MnFe8Pt3 (Pmmm)

This crystal was modelled from MnFe8Pd3 (Pmmm; itself made from Fe3Pd by substitution) by replacing Pd by Pt.

How was it computed?
PBEsol: plane-wave DFT, gave the structure
HSE06: hybrid DFT, relaxed for itself
r2SCAN: meta-GGA DFT, relaxed for itself

Computing times, on virtual CPUs of a shared AMD EPYC server
Method | k-points | One run
PBEsol | 7×7×3 | 74 s on 1 CPU
r2SCAN | 7×7×3 | 80 s on 1 CPU
HSE06 | 7×7×3 | 2.8 min on 12 CPUs
PBEsol+DMFT (w2dynamics) | 10×10×4 | not given
One run is the wall time to compute the 12-atom cell from scratch, at fixed geometry with those k-points, plus any analysis of its bands, orbitals and charges, which differs between methods. DMFT's k-points and times are for primitive cells, which can have fewer atoms, and one run covers its bands and all the iterations of its loop.

The cell's proportions changed by 29% as it relaxed. The formation energy's elemental references include antiferromagnetic fcc Mn. HSE06 tends to make a metal's bands too wide and its moments too large, so a GGA is often nearer to measurement. Bulk MnFe8Pt3 was computed with parallel spins. At its relaxed geometry under PBEsol, the lower of two antiparallel starts ends about 60 meV per magnetic atom lower, so the moment, gap and stability given are not the ground state's. A review of the runs doubts the bulk modulus and spin moment per atom from r2SCAN and HSE06, as this method may have relaxed the cell to another structure than the given one.

Where are the atoms?
The crystal is orthorhombic, Pmmm (No. 47), with a = 3.625 Å, b = 3.731 Å, c = 10.997 Å. Its sites are Mn 1d (1/2, 0, 1/2); Fe 2t (1/2, 1/2, 0.3288), 2r (0, 1/2, 0.1656), 2s (1/2, 0, 0.1663), 1f (1/2, 1/2, 0), 1g (0, 1/2, 1/2); Pt 2q (0, 0, 0.3332), 1a (0, 0, 0).

What is known of its stability?
At 0 K, PBEsol finds it unstable against strain, though r2SCAN finds no imaginary vibration at the zone centre.

What does the calculation predict?
Property | PBEsol | HSE06 | r2SCAN
Formation energy (eV/atom) | −0.014 | n/a | −0.195
Spin moment per atom (μB) | 1.97 | 2.54 | 2.40
Volume per atom (Å³) | 12.39 | n/a | 13.32
Bulk modulus (GPa) | n/a | n/a | 175

It has no band gap in PBEsol, and the states at the Fermi level are mainly Fe d. It has none in HSE06 either. The machine-learned potential SevenNet-0 has no result, as it relaxes the crystal to another structure. Dynamical mean-field theory (PBEsol+DMFT in w2dynamics; U = 6.6 eV and J = 0.82 eV on Fe d; U = 6 eV and J = 0.76 eV on Mn d) describes the paramagnet at 600 K. Such results depend on U and J. The paramagnet is a metal whose carriers scatter off the localised d electrons of Mn, so no mass enhancement is given. It has unscreened d moments of up to 3.0 μB.